Ta6PdSn (P3)

This crystal was built from Ti6PdSn (Pm-3) by rearranging the Pd and Sn atoms into a pattern of space group P3, then replacing Ti by Ta.

Method
Our DFT code relaxed the cell in r2SCAN, with our DFT code's soft PAW datasets, plane waves to 500 eV, Gaussian smearing of 0.1 eV. A copy was also relaxed with the hybrid HSE06 (our DFT code) and the machine-learned potential PET-OMAD-S.

Computing times, on virtual CPUs of a shared AMD EPYC server
Method | k-points | One run
r2SCAN (our DFT code) | 5×5×4 | 2.7 min on 2 CPUs
r2SCAN (VASP) | 5×5×4 | not given
r2SCAN+SOC (our DFT code) | 5×5×4 | 2.4 min on 6 CPUs
OFR2 (VASP) | 5×5×4 | not given
HSEsol (our DFT code) | 5×5×4 | 3.1 min on 16 CPUs
HSE06 (our DFT code) | 5×5×4 | 1.8 min on 16 CPUs
PET-OMAD-S | n/a | under 1 s on 1 CPU
PBEsol+DMFT (w2dynamics) | 6×6×4 | not given
One run is the wall time to compute the 24-atom cell from scratch, at fixed geometry with those k-points, plus any analysis of its bands, orbitals and charges, which differs between methods. DMFT's k-points and times are for primitive cells, which can have fewer atoms, and one run covers its bands and all the iterations of its loop.

HSE06 tends to make a metal's bands too wide and its moments too large, so a GGA is often nearer to measurement. The density of states is a broadened average over interpolated bands, and can be 20% or more from the value at the Fermi level itself. A review of the runs doubts the density of states, as the average over energy may be far from the value at the Fermi level itself, and can even change the other way.

Structure
data_Ta6PdSn
_symmetry_space_group_name_H-M 'P3'
_symmetry_Int_Tables_number 143
_cell_length_a 7.412
_cell_length_b 7.412
_cell_length_c 9.021
_cell_angle_alpha 90
_cell_angle_beta 90
_cell_angle_gamma 120
loop_
_atom_site_label
_atom_site_fract_x
_atom_site_fract_y
_atom_site_fract_z
Ta1 0.4173 0.0836 0.0875
Ta2 0.0763 0.412 0.4217
Ta3 0.0028 0.2492 0.75
Ta4 0.0814 0.6662 0.9233
Ta5 0.2534 0.2505 0.2449
Ta6 0.416 0.3314 0.5896
Pd1 0 0 0.0004
Pd2 0.6667 0.3333 0.3352
Sn1 0.3333 0.6667 0.6688
Pd3 0.6667 0.3333 0.8393
Sn2 0.3333 0.6667 0.1734
Sn3 0 0 0.4984

Properties
Formation energy (eV/atom): r2SCAN gives −0.081, HSE06 gives −0.126, PET-OMAD-S gives −0.111
Volume per atom (Å³): r2SCAN gives 17.88, HSE06 gives 17.89, PET-OMAD-S gives 17.54
Bulk modulus (GPa): PET-OMAD-S gives 189
Density of states within 0.4 eV of E_F (states/eV per atom): r2SCAN gives 0.95, HSE06 gives 0.76

It has no band gap in r2SCAN, and the states at the Fermi level are mainly Ta d. It has none in HSEsol or HSE06 either. Dynamical mean-field theory (PBEsol+DMFT in w2dynamics; U = 5.1 eV and J = 0.7 eV on Pd d) describes the paramagnet at 600 K. Such results depend on U and J. The paramagnet is a Fermi liquid. It has a mass enhancement of 1.0 and no large unscreened d moment.

Stability
At 0 K, PET-OMAD-S finds no imaginary vibration at the zone centre.